Relaxed structures: NbMoN2

In NbMoN2, every Nb atom was replaced by V or Ta. Each began in the structure of NbMoN2, and the atoms and the lattice relaxed within its symmetry.

NbMoN2 (P-6m2), unstable to distortion according to a learned potential, relaxed in PBE (VASP):
{"group": "P-6m2", "cell": {"a": 2.924, "c": 11.32}, "sites": [["Mo", "2h", "1/3", "2/3", 0.1224], ["N", "1d", "1/3", "2/3", 0.5], ["N", "1e", "2/3", "1/3", 0], ["N", "2g", 0, 0, 0.2442], ["Nb", "2i", "2/3", "1/3", 0.3716]]}

VMoN2 (P-6m2), unstable to distortion according to a learned potential, relaxed in PBE (VASP):
{"group": "P-6m2", "cell": {"a": 2.846, "c": 10.766}, "sites": [["Mo", "2h", "1/3", "2/3", 0.1318], ["N", "1d", "1/3", "2/3", 0.5], ["N", "1e", "2/3", "1/3", 0], ["N", "2g", 0, 0, 0.263], ["V", "2i", "2/3", "1/3", 0.3802]]}

TaMoN2 (P-6m2), unstable to distortion according to a learned potential, relaxed in PBE (VASP):
{"group": "P-6m2", "cell": {"a": 2.918, "c": 11.398}, "sites": [["Mo", "2h", "1/3", "2/3", 0.1211], ["N", "1d", "1/3", "2/3", 0.5], ["N", "1e", "2/3", "1/3", 0], ["N", "2g", 0, 0, 0.2453], ["Ta", "2i", "2/3", "1/3", 0.371]]}

VMoN2 (P-6m2), held on the lattice of NbMoN2, relaxed in PBE (VASP):
{"group": "P-6m2", "cell": {"a": 2.924, "c": 11.319}, "sites": [["Mo", "2h", "1/3", "2/3", 0.1306], ["N", "1d", "1/3", "2/3", 0.5], ["N", "1e", "2/3", "1/3", 0], ["N", "2g", 0, 0, 0.2613], ["V", "2i", "2/3", "1/3", 0.3806]]}
